Relaxed structures: BaSe

A uniaxial stress strained BaSe along [111]. Positive strain is tensile. The atoms and the rest of the lattice relaxed, so that the only stress is the imposed one.

BaSe (Fm-3m), relaxed in rev-vdW-DF2 (CP2K):
{"group": "Fm-3m", "cell": {"a": 6.669}, "sites": [["Ba", "4a", 0, 0, 0], ["Se", "4b", 0, 0, 0.5]]}

BaSe (Fm-3m), -1% uniaxial strain along [111], relaxed in PBEsol (GPAW):
{"group": "R-3m", "cell": {"a": 4.658, "c": 11.258}, "sites": [["Ba", "3a", 0, 0, 0], ["Se", "3b", 0, 0, 0.5]]}

BaSe (Fm-3m), -1% uniaxial strain along [111], relaxed in LDA+SOC (VASP):
{"group": "R-3m", "cell": {"a": 4.603, "c": 11.124}, "sites": [["Ba", "3a", 0, 0, 0], ["Se", "3b", 0, 0, 0.5]]}

BaSe (Fm-3m), -1% uniaxial strain along [111], relaxed in rev-vdW-DF2 (CP2K):
{"group": "R-3m", "cell": {"a": 4.731, "c": 11.436}, "sites": [["Ba", "3a", 0, 0, 0], ["Se", "3b", 0, 0, 0.5]]}

BaSe (Fm-3m), -2% uniaxial strain along [111], relaxed in PBEsol (GPAW):
{"group": "R-3m", "cell": {"a": 4.673, "c": 11.144}, "sites": [["Ba", "3a", 0, 0, 0], ["Se", "3b", 0, 0, 0.5]]}

BaSe (Fm-3m), -2% uniaxial strain along [111], relaxed in LDA+SOC (VASP):
{"group": "R-3m", "cell": {"a": 4.62, "c": 11.012}, "sites": [["Ba", "3a", 0, 0, 0], ["Se", "3b", 0, 0, 0.5]]}

BaSe (Fm-3m), -2% uniaxial strain along [111], relaxed in rev-vdW-DF2 (CP2K):
{"group": "R-3m", "cell": {"a": 4.746, "c": 11.32}, "sites": [["Ba", "3a", 0, 0, 0], ["Se", "3b", 0, 0, 0.5]]}

BaSe (Fm-3m), -3% uniaxial strain along [111], relaxed in PBEsol (GPAW):
{"group": "R-3m", "cell": {"a": 4.689, "c": 11.03}, "sites": [["Ba", "3a", 0, 0, 0], ["Se", "3b", 0, 0, 0.5]]}

BaSe (Fm-3m), -3% uniaxial strain along [111], relaxed in LDA+SOC (VASP):
{"group": "R-3m", "cell": {"a": 4.636, "c": 10.9}, "sites": [["Ba", "3a", 0, 0, 0], ["Se", "3b", 0, 0, 0.5]]}

BaSe (Fm-3m), -3% uniaxial strain along [111], relaxed in rev-vdW-DF2 (CP2K):
{"group": "R-3m", "cell": {"a": 4.761, "c": 11.205}, "sites": [["Ba", "3a", 0, 0, 0], ["Se", "3b", 0, 0, 0.5]]}

BaSe (Fm-3m), -3% uniaxial strain along [111], other dimensions held, relaxed in PBEsol (GPAW):
{"group": "R-3m", "cell": {"a": 4.642, "c": 11.03}, "sites": [["Ba", "3a", 0, 0, 0], ["Se", "3b", 0, 0, 0.5]]}

BaSe (Fm-3m), -3% uniaxial strain along [111], other dimensions held, relaxed in LDA+SOC (VASP):
{"group": "R-3m", "cell": {"a": 4.587, "c": 10.9}, "sites": [["Ba", "3a", 0, 0, 0], ["Se", "3b", 0, 0, 0.5]]}

BaSe (Fm-3m), -3% uniaxial strain along [111], other dimensions held, relaxed in rev-vdW-DF2 (CP2K):
{"group": "R-3m", "cell": {"a": 4.716, "c": 11.205}, "sites": [["Ba", "3a", 0, 0, 0], ["Se", "3b", 0, 0, 0.5]]}
